Relaxed structures: Sc5SiS4

In Sc5SiS4, every Sc atom was replaced by Al, Y, In or Bi. Each began in the structure of Sc5SiS4, and the atoms and the lattice relaxed within its symmetry.

Sc5SiS4 (I4/m), relaxed in PBEsol (our DFT code):
{"group": "I4/m", "cell": {"a": 8.228, "c": 5.201}, "sites": [["S", "8h", 0.1003, 0.699, 0], ["Sc", "2a", 0, 0, 0], ["Sc", "8h", 0.0986, 0.7002, 0.5], ["Si", "2b", 0, 0, 0.5]]}

Sc5SiS4 (I4/m), relaxed in r2SCAN (VASP):
{"group": "I4/m", "cell": {"a": 8.348, "c": 5.272}, "sites": [["S", "8h", 0.0994, 0.698, 0], ["Sc", "2a", 0, 0, 0], ["Sc", "8h", 0.0978, 0.7036, 0.5], ["Si", "2b", 0, 0, 0.5]]}

Sc5SiS4 (I4/m), relaxed in HSE06 (our DFT code):
{"group": "I4/m", "cell": {"a": 8.306, "c": 5.247}, "sites": [["S", "8h", 0.0994, 0.6978, 0], ["Sc", "2a", 0, 0, 0], ["Sc", "8h", 0.0975, 0.7035, 0.5], ["Si", "2b", 0, 0, 0.5]]}

Sc5SiS4 (I4/m), relaxed in HISS (our DFT code):
{"group": "I4/m", "cell": {"a": 8.301, "c": 5.242}, "sites": [["S", "8h", 0.0989, 0.6973, 0], ["Sc", "2a", 0, 0, 0], ["Sc", "8h", 0.0974, 0.7047, 0.5], ["Si", "2b", 0, 0, 0.5]]}

Sc5SiS4 (I4/m), relaxed in BLYP (SIESTA):
{"group": "I4/m", "cell": {"a": 8.476, "c": 5.348}, "sites": [["S", "8h", 0.0993, 0.6981, 0], ["Sc", "2a", 0, 0, 0], ["Sc", "8h", 0.0972, 0.7047, 0.5], ["Si", "2b", 0, 0, 0.5]]}

Al5SiS4 (I4/m), relaxed in r2SCAN (VASP) (doubtful: this method may have relaxed the cell to another structure than the given one):
{"group": "I4/m", "cell": {"a": 8.481, "c": 5.139}, "sites": [["Al", "2a", 0, 0, 0], ["Al", "8h", 0.0349, 0.6993, 0.5], ["S", "8h", 0.0377, 0.6957, 0], ["Si", "2b", 0, 0, 0.5]]}

Al5SiS4 (I4/m), relaxed in HSE06 (our DFT code) (doubtful: this method may have relaxed the cell to another structure than the given one):
{"group": "I4/m", "cell": {"a": 8.469, "c": 5.141}, "sites": [["Al", "2a", 0, 0, 0], ["Al", "8h", 0.0381, 0.6987, 0.5], ["S", "8h", 0.0402, 0.6954, 0], ["Si", "2b", 0, 0, 0.5]]}

Al5SiS4 (I4/m), relaxed in HISS (our DFT code) (doubtful: this method may have relaxed the cell to another structure than the given one):
{"group": "I4/m", "cell": {"a": 8.461, "c": 5.141}, "sites": [["Al", "2a", 0, 0, 0], ["Al", "8h", 0.0343, 0.6986, 0.5], ["S", "8h", 0.036, 0.6945, 0], ["Si", "2b", 0, 0, 0.5]]}

Y5SiS4 (I4/m), relaxed in r2SCAN (VASP):
{"group": "I4/m", "cell": {"a": 8.863, "c": 5.597}, "sites": [["S", "8h", 0.0994, 0.6976, 0], ["Si", "2b", 0, 0, 0.5], ["Y", "2a", 0, 0, 0], ["Y", "8h", 0.0991, 0.7032, 0.5]]}

Y5SiS4 (I4/m), relaxed in HSE06 (our DFT code):
{"group": "I4/m", "cell": {"a": 8.833, "c": 5.58}, "sites": [["S", "8h", 0.0995, 0.6975, 0], ["Si", "2b", 0, 0, 0.5], ["Y", "2a", 0, 0, 0], ["Y", "8h", 0.0991, 0.7029, 0.5]]}

Y5SiS4 (I4/m), relaxed in HISS (our DFT code):
{"group": "I4/m", "cell": {"a": 8.831, "c": 5.578}, "sites": [["S", "8h", 0.0992, 0.6971, 0], ["Si", "2b", 0, 0, 0.5], ["Y", "2a", 0, 0, 0], ["Y", "8h", 0.0991, 0.7036, 0.5]]}

Y5SiS4 (I4/m), relaxed in BLYP (SIESTA):
{"group": "I4/m", "cell": {"a": 9.021, "c": 5.688}, "sites": [["S", "8h", 0.0993, 0.6976, 0], ["Si", "2b", 0, 0, 0.5], ["Y", "2a", 0, 0, 0], ["Y", "8h", 0.0981, 0.705, 0.5]]}

In5SiS4 (I4/m), relaxed in r2SCAN (VASP):
{"group": "I4/m", "cell": {"a": 8.917, "c": 5.576}, "sites": [["In", "2a", 0, 0, 0], ["In", "8h", 0.0878, 0.705, 0.5], ["S", "8h", 0.0808, 0.6914, 0], ["Si", "2b", 0, 0, 0.5]]}

In5SiS4 (I4/m), relaxed in HSE06 (our DFT code) (doubtful: this method may have relaxed the cell to another structure than the given one):
{"group": "I4/m", "cell": {"a": 8.962, "c": 5.577}, "sites": [["In", "2a", 0, 0, 0], ["In", "8h", 0.0785, 0.7035, 0.5], ["S", "8h", 0.072, 0.6918, 0], ["Si", "2b", 0, 0, 0.5]]}

In5SiS4 (I4/m), relaxed in HISS (our DFT code) (doubtful: this method may have relaxed the cell to another structure than the given one):
{"group": "I4/m", "cell": {"a": 9.027, "c": 5.551}, "sites": [["In", "2a", 0, 0, 0], ["In", "8h", 0.0624, 0.7031, 0.5], ["S", "8h", 0.0583, 0.692, 0], ["Si", "2b", 0, 0, 0.5]]}

Bi5SiS4 (I4/m), unstable to distortion according to a learned potential, relaxed in r2SCAN (VASP):
{"group": "I4/m", "cell": {"a": 9.549, "c": 5.811}, "sites": [["Bi", "2a", 0, 0, 0], ["Bi", "8h", 0.0956, 0.7147, 0.5], ["S", "8h", 0.1257, 0.7273, 0], ["Si", "2b", 0, 0, 0.5]]}

Bi5SiS4 (I4/m), unstable to distortion according to a learned potential, relaxed in HSE06 (our DFT code):
{"group": "I4/m", "cell": {"a": 9.528, "c": 5.762}, "sites": [["Bi", "2a", 0, 0, 0], ["Bi", "8h", 0.0946, 0.713, 0.5], ["S", "8h", 0.1285, 0.7307, 0], ["Si", "2b", 0, 0, 0.5]]}

Bi5SiS4 (I4/m), unstable to distortion according to a learned potential, relaxed in HISS (our DFT code):
{"group": "I4/m", "cell": {"a": 9.555, "c": 5.673}, "sites": [["Bi", "2a", 0, 0, 0], ["Bi", "8h", 0.0905, 0.709, 0.5], ["S", "8h", 0.1361, 0.7387, 0], ["Si", "2b", 0, 0, 0.5]]}

Bi5SiS4 (I4/m), unstable to distortion according to a learned potential, relaxed in BLYP (SIESTA):
{"group": "I4/m", "cell": {"a": 9.798, "c": 6.068}, "sites": [["Bi", "2a", 0, 0, 0], ["Bi", "8h", 0.0983, 0.7162, 0.5], ["S", "8h", 0.1199, 0.7181, 0], ["Si", "2b", 0, 0, 0.5]]}

In5SiS4 (I4/m), held on the lattice of Sc5SiS4, relaxed in PBEsol (our DFT code):
{"group": "I4/m", "cell": {"a": 8.227, "c": 5.201}, "sites": [["In", "2a", 0, 0, 0], ["In", "8h", 0.1022, 0.7078, 0.5], ["S", "8h", 0.0908, 0.6921, 0], ["Si", "2b", 0, 0, 0.5]]}

In5SiS4 (I4/m), held on the lattice of Sc5SiS4, relaxed in r2SCAN (VASP):
{"group": "I4/m", "cell": {"a": 8.348, "c": 5.272}, "sites": [["In", "2a", 0, 0, 0], ["In", "8h", 0.1009, 0.7083, 0.5], ["S", "8h", 0.0898, 0.6918, 0], ["Si", "2b", 0, 0, 0.5]]}

In5SiS4 (I4/m), held on the lattice of Sc5SiS4, relaxed in HSE06 (our DFT code):
{"group": "I4/m", "cell": {"a": 8.307, "c": 5.247}, "sites": [["In", "2a", 0, 0, 0], ["In", "8h", 0.1012, 0.7079, 0.5], ["S", "8h", 0.0895, 0.6916, 0], ["Si", "2b", 0, 0, 0.5]]}

In5SiS4 (I4/m), held on the lattice of Sc5SiS4, relaxed in HISS (our DFT code):
{"group": "I4/m", "cell": {"a": 8.302, "c": 5.242}, "sites": [["In", "2a", 0, 0, 0], ["In", "8h", 0.1003, 0.7078, 0.5], ["S", "8h", 0.0889, 0.6914, 0], ["Si", "2b", 0, 0, 0.5]]}

In5SiS4 (I4/m), held on the lattice of Sc5SiS4, relaxed in BLYP (SIESTA):
{"group": "I4/m", "cell": {"a": 8.479, "c": 5.348}, "sites": [["In", "2a", 0, 0, 0], ["In", "8h", 0.1013, 0.7093, 0.5], ["S", "8h", 0.0897, 0.6917, 0], ["Si", "2b", 0, 0, 0.5]]}
